Relaxed structures: MnHg2Te3

Shear strain was applied to MnHg2Te3 between [010] and [001]. The strain is the decrease of the right angle between them, in hundredths of a radian. Indices refer to the conventional cell of the ordered crystal (Cm). On the cubic axes of the simpler crystal in which Mn and Hg aren't told apart, [001] is of the type <111> and [010] is of the type <110>. Only the atoms relaxed in the strained cells.

MnHg2Te3 (Cm), spin-polarized, relaxed in LDA (GPAW):
{"group": "Cm", "cell": {"a": 7.679, "b": 4.488, "c": 10.831, "beta": 90.05}, "sites": [["Hg", "2a", 0.337, 0, 0.3431], ["Hg", "2a", 0.4994, 0.5, 0.9958], ["Mn", "2a", 0.1656, 0.5, 0.6595], ["Te", "2a", 0.0012, 0, 0.2508], ["Te", "2a", 0.164, 0.5, 0.9005], ["Te", "2a", 0.3327, 0, 0.6003]]}

MnHg2Te3 (Cm), +1.5% shear strain between [010] and [001], spin-polarized, relaxed in LDA (GPAW):
12
Lattice="4.4875 0.0337 0 -0.0001 -0.0066 7.6781 -0.0812 -10.833 -0.0019" pbc="T T T"
Hg -0.075 -10.787 0.003
Te 2.185 -6.488 1.283
Hg 2.23 -3.702 1.251
Te 4.407 -9.723 2.578
Mn 4.432 -7.113 2.566
Hg 2.169 -10.774 3.842
Te 2.224 -2.703 3.829
Te 4.428 -6.474 5.122
Hg -0.014 -3.722 5.09
Te 2.163 -9.744 6.417
Mn 2.188 -7.133 6.405
Te -0.02 -2.723 7.668

MnHg2Te3 (Cm), +3% shear strain between [010] and [001], spin-polarized, relaxed in LDA (GPAW):
12
Lattice="4.4875 0.0674 0 -0.0001 -0.0066 7.6781 -0.1624 -10.833 -0.0019" pbc="T T T"
Hg -0.151 -10.787 0.004
Te 2.121 -6.471 1.282
Hg 2.223 -3.685 1.251
Te 4.324 -9.69 2.579
Mn 4.371 -7.079 2.566
Hg 2.092 -10.757 3.843
Te 2.209 -2.686 3.829
Te 4.365 -6.44 5.122
Hg -0.021 -3.722 5.09
Te 2.081 -9.727 6.418
Mn 2.127 -7.117 6.405
Te -0.035 -2.723 7.668

MnHg2Te3 (Cm), +4.5% shear strain between [010] and [001], spin-polarized, relaxed in LDA (GPAW):
12
Lattice="4.4875 0.101 0 -0.0002 -0.0066 7.6781 -0.2436 -10.833 -0.0019" pbc="T T T"
Hg -0.227 -10.787 0.005
Te 2.06 -6.454 1.28
Hg 2.213 -3.669 1.253
Te 4.243 -9.656 2.579
Mn 4.312 -7.045 2.563
Hg 2.017 -10.74 3.844
Te 2.192 -2.669 3.83
Te 4.303 -6.406 5.119
Hg -0.031 -3.723 5.092
Te 1.999 -9.71 6.418
Mn 2.068 -7.1 6.402
Te -0.052 -2.723 7.669
